Orthorhombic CoPdZnO4 from first principles

The starting structure is a calculated one from the Alexandria database (agm005060661).

We optimised the atoms and lattice with plane-wave PBEsol in VASP, keeping the symmetry. For comparison we relaxed it with the machine-learned potential PET-OMat-S and r2SCAN (VASP).

Computing times, on virtual CPUs of a shared Intel Xeon server
Method | k-points | One run
PBEsol (VASP) | 8×8×8 | 3.5 min on 6 CPUs
r2SCAN (VASP) | 8×8×8 | 5.7 min on 16 CPUs
HSE06 (VASP) | 4×4×4 | 69 min on 16 CPUs
PET-OMat-S | n/a | under 1 s on 1 CPU
One run is the wall time to compute the 14-atom cell from scratch, at fixed geometry with those k-points, plus any analysis of its bands, orbitals and charges, which differs between methods.

The properties listed below are for a state with no moment on Co. The density of states is a broadened average over interpolated bands, and can be 20% or more from the value at the Fermi level itself.

{"space_group": "Imma (No. 74)", "abc_angstrom": [5.755, 5.813, 8.7], "angles": [90, 90, 90], "sites": [["O", "8h", 0, 0.0322, 0.2535], ["O", "8i", 0.2388, 0.25, 0.0328], ["Co", "4c", 0.25, 0.25, 0.25], ["Zn", "4e", 0, 0.25, 0.6173], ["Pd", "4a", 0, 0, 0]]}

Property | PBEsol | PET-OMat-S | r2SCAN
Formation energy (eV/atom) | −0.957 | n/a | n/a
Volume per atom (Å³) | 10.40 | 10.82 | 10.50
Bulk modulus (GPa) | n/a | 159 | n/a
Density of states within 0.4 eV of E_F (states/eV per atom) | 0.40 | n/a | 0.34

It has no band gap in PBEsol, and the states at the Fermi level are mainly Pd d and O p. PBEsol+DMFT in the program w2dynamics has no result, as its self-consistent loop didn't settle.

At 0 K, PET-OMat-S finds no imaginary vibration at the zone centre.